Relaxed structures: Hf2PtNiSi2

Films of Hf2PtNiSi2 with (11-20) faces were cut to different thicknesses. Each has the bulk's composition, and bare surfaces. Indices refer to the conventional cell of the ordered crystal (R3m). On the cubic axes of the simpler crystal in which Ni and Pt aren't told apart, (11-20) is of the type {110}. The in-plane lattice was held at the bulk's, and all atoms relaxed.

Hf2PtNiSi2 (R3m), relaxed in r2SCAN+rVV10:
{"group": "R3m", "cell": {"a": 4.176, "c": 20.464}, "sites": [["Hf", "3a", 0, 0, 0.0047], ["Hf", "3a", 0, 0, 0.496], ["Ni", "3a", 0, 0, 0.1259], ["Pt", "3a", 0, 0, 0.6242], ["Si", "3a", 0, 0, 0.2463], ["Si", "3a", 0, 0, 0.7528]]}

The (11-20) surface of Hf2PtNiSi2 (R3m), 4.2 Å film, relaxed in r2SCAN:
12
Lattice="7.2526 -0.0005 0 -2.4162 6.837 0 0 0 15.0837" pbc="T T F"
Pt 6.108 0.8 6.448
Si 3.585 5.048 6.537
Si 1.235 1.789 6.603
Hf -1.206 3.486 6.564
Ni 1.239 4.264 6.625
Hf 1.131 6.833 6.588
Hf 0.002 0.068 8.52
Ni 2.447 0.845 8.459
Si 4.793 1.629 8.546
Hf 2.339 3.414 8.496
Si 0.027 5.207 8.481
Pt 4.9 4.218 8.636

The (11-20) surface of Hf2PtNiSi2 (R3m), 4.2 Å film, relaxed in PBEsol:
12
Lattice="7.2213 -0.0001 0 -2.4053 6.8062 0 0 0 15.0837" pbc="T T F"
Pt 6.088 0.79 6.452
Si 1.221 1.789 6.616
Hf -1.194 3.468 6.559
Ni 1.236 4.245 6.633
Si 3.562 5.028 6.558
Hf 1.13 6.798 6.576
Hf 0.008 0.065 8.525
Ni 2.439 0.842 8.451
Si 4.764 1.625 8.526
Hf 2.332 3.395 8.508
Si 0.018 5.192 8.468
Pt 4.885 4.193 8.632

The (11-20) surface of Hf2PtNiSi2 (R3m), 4.2 Å film, relaxed in r2SCAN+rVV10:
12
Lattice="7.2346 -0.0007 0 -2.4104 6.8205 0 0 0 15.0837" pbc="T T F"
Pt 6.096 0.794 6.448
Si 3.575 5.035 6.536
Si 1.231 1.787 6.602
Hf -1.204 3.479 6.56
Ni 1.238 4.253 6.625
Hf 1.126 6.817 6.583
Hf 0.001 0.069 8.524
Ni 2.443 0.843 8.459
Si 4.78 1.624 8.548
Hf 2.331 3.407 8.5
Si 0.026 5.197 8.482
Pt 4.891 4.204 8.636

The (11-20) surface of Hf2PtNiSi2 (R3m), 6.3 Å film, relaxed in r2SCAN:
18
Lattice="7.2526 -0.0005 0 -2.4162 6.837 0 0 0 17.1675" pbc="T T F"
Hf -1.116 3.502 6.416
Si 1.212 1.784 6.521
Hf 1.063 6.828 6.489
Pt 6.044 0.854 6.601
Si 3.403 5.187 6.616
Ni 1.217 4.283 6.665
Ni 2.559 0.765 8.584
Si 4.809 1.635 8.584
Hf 2.415 3.302 8.584
Pt 4.931 4.179 8.584
Si 0.127 5.077 8.584
Hf -2.21 6.821 8.584
Ni 1.217 4.283 10.502
Pt 6.044 0.854 10.566
Si 1.212 1.784 10.646
Si 3.403 5.187 10.551
Hf 1.063 6.828 10.678
Hf -1.116 3.502 10.752

The (11-20) surface of Hf2PtNiSi2 (R3m), 6.3 Å film, relaxed in PBEsol:
18
Lattice="7.2213 -0.0001 0 -2.4053 6.8062 0 0 0 17.1675" pbc="T T F"
Hf -1.119 3.486 6.413
Hf 1.065 6.789 6.497
Pt 6.03 0.844 6.593
Si 1.177 1.801 6.558
Ni 1.212 4.254 6.67
Si 3.381 5.174 6.651
Ni 2.551 0.765 8.584
Si 4.81 1.623 8.584
Hf 2.415 3.286 8.584
Pt 4.915 4.159 8.584
Si 0.137 5.049 8.584
Hf -2.196 6.782 8.584
Ni 1.212 4.254 10.498
Si 3.381 5.174 10.516
Pt 6.03 0.844 10.574
Si 1.177 1.801 10.61
Hf 1.065 6.789 10.67
Hf -1.119 3.486 10.754

The (11-20) surface of Hf2PtNiSi2 (R3m), 6.3 Å film, relaxed in r2SCAN+rVV10:
18
Lattice="7.2346 -0.0007 0 -2.4104 6.8205 0 0 0 17.1675" pbc="T T F"
Hf -1.121 3.499 6.413
Si 1.208 1.783 6.523
Hf 1.059 6.81 6.491
Pt 6.031 0.852 6.602
Si 3.401 5.169 6.612
Ni 1.213 4.272 6.666
Ni 2.554 0.763 8.584
Si 4.799 1.629 8.584
Hf 2.407 3.294 8.584
Pt 4.919 4.169 8.584
Si 0.126 5.063 8.584
Hf -2.205 6.806 8.584
Ni 1.213 4.272 10.501
Pt 6.031 0.852 10.565
Si 1.208 1.783 10.644
Si 3.401 5.169 10.555
Hf 1.059 6.81 10.677
Hf -1.121 3.499 10.755

The (11-20) surface of Hf2PtNiSi2 (R3m), 8.3 Å film, relaxed in r2SCAN:
24
Lattice="7.2526 -0.0005 0 -2.4162 6.837 0 0 0 19.2512" pbc="T T F"
Hf -1.119 3.497 6.395
Hf 3.461 0.019 6.488
Pt 6.024 0.865 6.574
Si 1.194 1.796 6.562
Ni 1.213 4.286 6.679
Si 3.369 5.22 6.678
Si 4.803 1.653 8.54
Pt 4.902 4.212 8.546
Si 0.098 5.101 8.537
Ni 2.509 0.797 8.592
Hf 2.404 3.319 8.62
Hf -2.258 6.836 8.583
Hf 1.196 6.737 10.631
Pt 6.11 0.793 10.705
Si 1.306 1.683 10.714
Hf -1.05 3.418 10.668
Ni 1.301 4.215 10.659
Si 3.594 5.071 10.711
Ni 2.422 0.868 12.572
Si 4.577 1.801 12.573
Pt 4.816 4.283 12.677
Si -0.014 5.214 12.689
Hf 2.253 3.437 12.763
Hf 0.089 0.079 12.857

The (11-20) surface of Hf2PtNiSi2 (R3m), 8.3 Å film, relaxed in PBEsol:
24
Lattice="7.2213 -0.0001 0 -2.4053 6.8062 0 0 0 19.2512" pbc="T T F"
Hf -1.121 3.486 6.396
Hf 3.448 0.016 6.497
Pt 6.004 0.862 6.579
Si 1.177 1.798 6.587
Ni 1.208 4.263 6.687
Si 3.352 5.201 6.703
Pt 4.882 4.191 8.546
Si 0.102 5.077 8.547
Ni 2.5 0.794 8.594
Si 4.788 1.64 8.551
Hf 2.394 3.304 8.626
Hf -2.247 6.804 8.589
Hf 1.192 6.707 10.626
Pt 6.085 0.788 10.705
Si 1.305 1.673 10.704
Hf -1.044 3.401 10.662
Ni 1.297 4.197 10.657
Si 3.586 5.043 10.7
Si 4.555 1.798 12.548
Ni 2.41 0.859 12.564
Pt 4.801 4.265 12.673
Si -0.026 5.201 12.665
Hf 2.245 3.419 12.754
Hf 0.082 0.083 12.855

The (11-20) surface of Hf2PtNiSi2 (R3m), 8.3 Å film, relaxed in r2SCAN+rVV10:
24
Lattice="7.2346 -0.0007 0 -2.4104 6.8205 0 0 0 19.2512" pbc="T T F"
Hf -1.126 3.495 6.394
Hf 3.452 0.019 6.491
Pt 6.01 0.863 6.577
Si 1.188 1.795 6.567
Ni 1.21 4.274 6.682
Si 3.366 5.203 6.679
Si 4.794 1.647 8.544
Si 0.099 5.088 8.54
Ni 2.504 0.794 8.594
Hf 2.398 3.31 8.622
Pt 4.89 4.2 8.552
Hf -2.251 6.819 8.583
Hf 1.193 6.72 10.629
Pt 6.096 0.79 10.699
Si 1.304 1.677 10.711
Hf -1.046 3.409 10.668
Ni 1.299 4.204 10.657
Si 3.588 5.057 10.707
Ni 2.415 0.864 12.569
Si 4.571 1.793 12.573
Pt 4.804 4.274 12.674
Si -0.018 5.206 12.684
Hf 2.247 3.429 12.76
Hf 0.079 0.085 12.857

The (11-20) surface of Hf2PtNiSi2 (R3m), 10.4 Å film, relaxed in r2SCAN:
30
Lattice="7.2526 -0.0005 0 -2.4162 6.837 0 0 0 21.335" pbc="T T F"
Hf -1.119 3.507 6.388
Hf 3.444 0.036 6.496
Pt 6.008 0.878 6.561
Si 1.198 1.8 6.554
Ni 1.202 4.304 6.683
Si 3.35 5.231 6.662
Si 4.796 1.659 8.547
Pt 4.894 4.211 8.529
Hf 0.146 0.003 8.554
Ni 2.505 0.802 8.614
Hf 2.387 3.333 8.618
Si 0.088 5.114 8.556
Pt 6.07 0.827 10.667
Si 1.301 1.67 10.667
Hf -1.082 3.425 10.667
Ni 1.249 4.247 10.667
Si 3.6 5.071 10.667
Hf 1.189 6.75 10.667
Ni 2.505 0.802 12.721
Hf 2.387 3.333 12.717
Hf 0.146 0.003 12.781
Si 4.796 1.659 12.788
Pt 4.894 4.211 12.806
Si 0.088 5.114 12.779
Ni 1.202 4.304 14.652
Si 3.35 5.231 14.673
Hf 3.444 0.036 14.839
Pt 6.008 0.878 14.774
Si 1.198 1.8 14.781
Hf -1.119 3.507 14.947

The (11-20) surface of Hf2PtNiSi2 (R3m), 10.4 Å film, relaxed in PBEsol:
30
Lattice="7.2213 -0.0001 0 -2.4053 6.8062 0 0 0 21.335" pbc="T T F"
Hf -1.12 3.496 6.394
Hf 3.431 0.032 6.509
Pt 5.986 0.876 6.57
Si 1.181 1.802 6.583
Ni 1.197 4.279 6.696
Si 3.333 5.214 6.693
Pt 4.873 4.191 8.533
Hf 0.147 0.002 8.564
Ni 2.495 0.8 8.619
Si 4.781 1.647 8.56
Hf 2.378 3.317 8.63
Si 0.092 5.089 8.57
Pt 6.046 0.821 10.667
Si 1.296 1.662 10.667
Hf -1.078 3.41 10.667
Ni 1.245 4.227 10.667
Si 3.589 5.047 10.667
Hf 1.184 6.721 10.667
Ni 2.495 0.8 12.716
Hf 2.378 3.317 12.705
Hf 0.147 0.002 12.771
Si 4.781 1.647 12.775
Pt 4.873 4.191 12.802
Si 0.092 5.089 12.765
Ni 1.197 4.279 14.639
Si 3.333 5.214 14.642
Hf 3.431 0.032 14.826
Pt 5.986 0.876 14.765
Si 1.181 1.802 14.752
Hf -1.12 3.496 14.941

The (11-20) surface of Hf2PtNiSi2 (R3m), 10.4 Å film, relaxed in r2SCAN+rVV10:
30
Lattice="7.2346 -0.0007 0 -2.4104 6.8205 0 0 0 21.335" pbc="T T F"
Hf -1.126 3.506 6.39
Hf 3.435 0.035 6.502
Pt 5.993 0.877 6.568
Si 1.191 1.799 6.562
Ni 1.199 4.292 6.689
Si 3.347 5.215 6.666
Pt 4.882 4.2 8.536
Hf 0.146 0.003 8.559
Ni 2.5 0.799 8.618
Si 4.786 1.654 8.553
Hf 2.381 3.324 8.623
Si 0.088 5.1 8.561
Pt 6.055 0.823 10.667
Si 1.299 1.665 10.667
Hf -1.078 3.416 10.667
Ni 1.248 4.236 10.667
Si 3.593 5.057 10.667
Hf 1.186 6.733 10.667
Ni 2.5 0.799 12.717
Hf 2.381 3.324 12.712
Hf 0.146 0.003 12.776
Si 4.786 1.654 12.782
Pt 4.882 4.2 12.799
Si 0.088 5.1 12.774
Ni 1.199 4.292 14.646
Si 3.347 5.215 14.669
Hf 3.435 0.035 14.833
Pt 5.993 0.877 14.767
Si 1.191 1.799 14.773
Hf -1.126 3.506 14.945
